Computed properties of RbKHgSb (P63mc)

This crystal was built from RbKNaSb (P-6m2) by replacing Na by Hg, then relaxing it anew from a structure of space group P63mc.

How was it computed?
r2SCAN: meta-GGA DFT (VASP), gave the structure
HSE06: hybrid DFT (VASP), at the r2SCAN geometry
PBEsol: plane-wave DFT (VASP), relaxed for itself
PET-OMAD-S: machine-learned potential, relaxed for itself

Computing times, on virtual CPUs of a shared Intel Xeon server
Method | k-points | One run
r2SCAN (VASP) | 8×8×3 | not given
r2SCAN (GPAW) | 8×8×3 | 12 min on 8 CPUs
PBEsol (VASP) | 8×8×3 | not given
LAK (VASP) | 8×8×3 | not given
MS-B86bl (VASP) | 8×8×3 | not given
HSE06 (VASP) | 8×8×4 | not given
PET-OMAD-S | n/a | under 1 s on 1 CPU
One run is the wall time to compute the 8-atom cell from scratch, at fixed geometry with those k-points, plus any analysis of its bands, orbitals and charges, which differs between methods. HSE06 (VASP) takes its exact exchange from every second k-point along each axis.

HSE06 tends to make a metal's bands too wide and its moments too large, so a GGA is often nearer to measurement. The density of states is a broadened average over interpolated bands, and can be 20% or more from the value at the Fermi level itself.

Where are the atoms?
data_RbKHgSb
_symmetry_space_group_name_H-M 'P63mc'
_symmetry_Int_Tables_number 186
_cell_length_a 5.612
_cell_length_b 5.612
_cell_length_c 11.323
_cell_angle_alpha 90
_cell_angle_beta 90
_cell_angle_gamma 120
loop_
_atom_site_label
_atom_site_fract_x
_atom_site_fract_y
_atom_site_fract_z
Hg1 0 0 0.1823
K1 0.3333 0.6667 0.32
Rb1 0.6667 0.3333 0.4986
Sb1 0.6667 0.3333 0.1629

What is known of its stability?
At 0 K, PET-OMAD-S finds a vibration that is very soft or unstable. In r2SCAN another structure, of space group P-3m1, lies 3 meV/atom lower.

What does the calculation predict?
Formation energy (eV/atom): r2SCAN gives −0.360, PBEsol gives −0.272, PET-OMAD-S gives −0.318
Volume per atom (Å³): r2SCAN gives 38.60, PBEsol gives 36.99, PET-OMAD-S gives 36.43
Bulk modulus (GPa): PET-OMAD-S gives 15
Density of states at E_F (states/eV per atom): r2SCAN gives 0.59, HSE06 gives 0.43, PBEsol gives 0.64

It has no band gap in r2SCAN, and the states at the Fermi level are mainly Sb p and Hg s. It has none in HSE06 either.